Relaxed structures: NbP

In NbP, one P atom in 18 was replaced by As or Sn. All runs used one cell of 36 atoms, in which the atoms and the lattice relaxed.

As substituting for P in NbP (I41md), 1 in 18, relaxed in PBEsol (VASP):
{"group": "Imm2", "cell": {"a": 9.97, "b": 9.985, "c": 11.303}, "sites": [["As", "2b", 0, 0.5, 0.7483], ["Nb", "2a", 0, 0, 0.9166], ["Nb", "2b", 0, 0.5, 0.167], ["Nb", "4c", 0.166, 0.5, 0.4172], ["Nb", "4c", 0.1669, 0, 0.6669], ["Nb", "4d", 0, 0.1666, 0.1669], ["Nb", "4d", 0, 0.3307, 0.919], ["Nb", "8e", 0.1669, 0.1663, 0.4166], ["Nb", "8e", 0.1692, 0.33, 0.6657], ["P", "2a", 0, 0, 0.499], ["P", "4c", 0.1662, 0.5, 0.9994], ["P", "4c", 0.1672, 0, 0.2484], ["P", "4d", 0, 0.1664, 0.7492], ["P", "4d", 0, 0.3323, 0.4995], ["P", "8e", 0.1657, 0.3339, 0.2497], ["P", "8e", 0.1667, 0.166, 0.9988]]}

Sn substituting for P in NbP (I41md), 1 in 18, relaxed in PBEsol (VASP):
{"group": "Imm2", "cell": {"a": 9.97, "b": 10.105, "c": 11.298}, "sites": [["Nb", "2a", 0, 0, 0.9154], ["Nb", "2b", 0, 0.5, 0.167], ["Nb", "4c", 0.1643, 0.5, 0.4186], ["Nb", "4c", 0.1677, 0, 0.6675], ["Nb", "4d", 0, 0.1658, 0.1674], ["Nb", "4d", 0, 0.3248, 0.9228], ["Nb", "8e", 0.1675, 0.1656, 0.4163], ["Nb", "8e", 0.1748, 0.3215, 0.6644], ["P", "2a", 0, 0, 0.4985], ["P", "4c", 0.1641, 0.5, 0.9976], ["P", "4c", 0.1699, 0, 0.2472], ["P", "4d", 0, 0.1654, 0.7491], ["P", "4d", 0, 0.3305, 0.5015], ["P", "8e", 0.1628, 0.3356, 0.2511], ["P", "8e", 0.1667, 0.1639, 0.9977], ["Sn", "2b", 0, 0.5, 0.7452]]}
